Computed properties of Ga3B5N7P (P3m1)

Ga3B5N7P was built from Ga3Al5N7P (P3m1; itself made from AlN by substitution) by replacing Al by B.

How was it computed?
r2SCAN: meta-GGA DFT (VASP), gave the structure
HSE06: hybrid DFT (VASP), at the r2SCAN geometry
PBEsol: plane-wave DFT (VASP), relaxed for itself

Computing times, on virtual CPUs of a shared AMD EPYC server
Method | k-points | One run
r2SCAN (VASP) | 10×10×1 | 3.9 min on 1 CPU
PBEsol (VASP) | 10×10×1 | 95 s on 1 CPU
LAK (VASP) | 10×10×1 | 19 min on 1 CPU
HSE06 (VASP) | 6×6×1 | 7.8 min on 16 CPUs
One run is the wall time to compute the 16-atom cell from scratch, at fixed geometry with those k-points, plus any analysis of its bands, orbitals and charges, which differs between methods.

The formation energy's elemental references include orthorhombic P.

Where are the atoms?
The crystal is trigonal, P3m1 (No. 156), with a = 2.889 Å, c = 19.211 Å. Its sites are N 1c (2/3, 1/3, 0.2011), 1b (1/3, 2/3, 0.0951), 1c (2/3, 1/3, 0.4501), 1b (1/3, 2/3, 0.3442), 1c (2/3, 1/3, 0.7372), 1c (2/3, 1/3, 0.9520), 1b (1/3, 2/3, 0.8453); B 1c (2/3, 1/3, 0.1227), 1c (2/3, 1/3, 0.3717), 1c (2/3, 1/3, 0.6552), 1b (1/3, 2/3, 0.7655), 1c (2/3, 1/3, 0.8738); P 1b (1/3, 2/3, 0.6142); Ga 1b (1/3, 2/3, 0.2438), 1b (1/3, 2/3, 0.4935), 1b (1/3, 2/3, 0.9946).

What is known of its stability?
At 0 K, the machine-learned potential SevenNet-0 finds no imaginary vibration in a supercell of 64 atoms.

What does the calculation predict?
Band gap (eV): r2SCAN gives 0.74, HSE06 gives 1.31, PBEsol gives 0.36
Formation energy (eV/atom): r2SCAN gives −0.545, PBEsol gives −0.556
Volume per atom (Å³): r2SCAN gives 8.68, PBEsol gives 8.60
Harmonic-mean electron mass (m_e): r2SCAN gives 0.869, PBEsol gives 0.882

In r2SCAN the gap is indirect; the valence edge is mainly B p and P p.